Crystal record: Ga5P2Bi3 (Imm2)

The starting structure is that of GaBi (F-43m), with 2/5 of the Bi replaced by P in one ordered arrangement.

How was it computed?
PBE: plane-wave DFT (VASP), gave the structure
PET-OMAD-S: machine-learned potential, relaxed for itself

Computing times, on virtual CPUs of a shared server
Method | k-points | One run
PBE (VASP) | 7×7×7 | 2.2 min on 6 CPUs
r2SCAN (VASP) | 7×7×7 | 5 min on 8 CPUs
PET-OMAD-S | n/a | under 1 s on 1 CPU
One run is the wall time to compute the 10-atom cell from scratch, at fixed geometry with those k-points, plus any analysis of its bands, orbitals and charges, which differs between methods.

The density of states is a broadened average over interpolated bands, and can be 20% or more from the value at the Fermi level itself. The formation energy's elemental references include orthorhombic P.

Where are the atoms?
Orthorhombic, Imm2 (No. 44), with a = 4.263 Å, b = 21.639 Å, c = 6.027 Å
P 4d (0, 0.2075, 0.004)
Ga 4d (0, 0.1143, 0.220), 2b (0, 1/2, 0.222), 4d (0, 0.2879, 0.286)
Bi 4d (0, 0.3894, 0.002), 2a (0, 0, 0.004)

What does the calculation predict?
Formation energy (eV/atom): PBE gives −0.085, PET-OMAD-S gives −0.058
Volume per atom (Å³): PBE gives 27.79, PET-OMAD-S gives 26.28
Bulk modulus (GPa): PET-OMAD-S gives 50
Density of states at E_F (states/eV per atom): PBE gives 0.08

It has no band gap in PBE.

What is known of its stability?
At 0 K, PET-OMAD-S finds no imaginary vibration in a supercell of 80 atoms.